Relaxed structures: BaAg5

One point defect at a time was put into BaAg5: Ag vacancy (6-fold site); Ag vacancy (8-fold site). The perfect cell has 36 atoms. Its lattice was held, and the atoms relaxed.

BaAg5 (P6/mmm), relaxed in PBEsol (Quantum ESPRESSO):
{"group": "P6/mmm", "cell": {"a": 5.731, "c": 4.58}, "sites": [["Ag", "2c", "1/3", "2/3", 0], ["Ag", "3g", 0, 0.5, 0.5], ["Ba", "1a", 0, 0, 0]]}

A neutral Ag vacancy (6-fold site) in BaAg5 (P6/mmm), 36-atom cell, relaxed in PBEsol (Quantum ESPRESSO):
{"group": "P-62m", "cell": {"a": 9.926, "c": 9.159}, "sites": [["Ag", "1b", 0, 0, 0.5], ["Ag", "2c", "1/3", "2/3", 0], ["Ag", "2d", "1/3", "2/3", 0.5], ["Ag", "3f", 0, 0.3501, 0], ["Ag", "3g", 0, 0.3369, 0.5], ["Ag", "6i", 0, 0.1664, 0.2503], ["Ag", "12l", 0.1671, 0.5003, 0.2503], ["Ba", "3f", 0, 0.6879, 0], ["Ba", "3g", 0, 0.6677, 0.5]]}

A neutral Ag vacancy (8-fold site) in BaAg5 (P6/mmm), 36-atom cell, relaxed in PBEsol (Quantum ESPRESSO):
{"group": "Cmmm", "cell": {"a": 9.926, "b": 17.192, "c": 9.159}, "sites": [["Ag", "2a", 0, 0, 0], ["Ag", "4e", 0.25, 0.25, 0], ["Ag", "4f", 0.25, 0.25, 0.5], ["Ag", "4i", 0, 0.3334, 0], ["Ag", "4j", 0, 0.3305, 0.5], ["Ag", "8o", 0.1695, 0, 0.2522], ["Ag", "8p", 0.2484, 0.0839, 0], ["Ag", "8q", 0.2456, 0.4181, 0.5], ["Ag", "16r", 0.1665, 0.333, 0.2501], ["Ba", "4l", 0, 0.5, 0.25], ["Ba", "8n", 0, 0.1654, 0.2529]]}
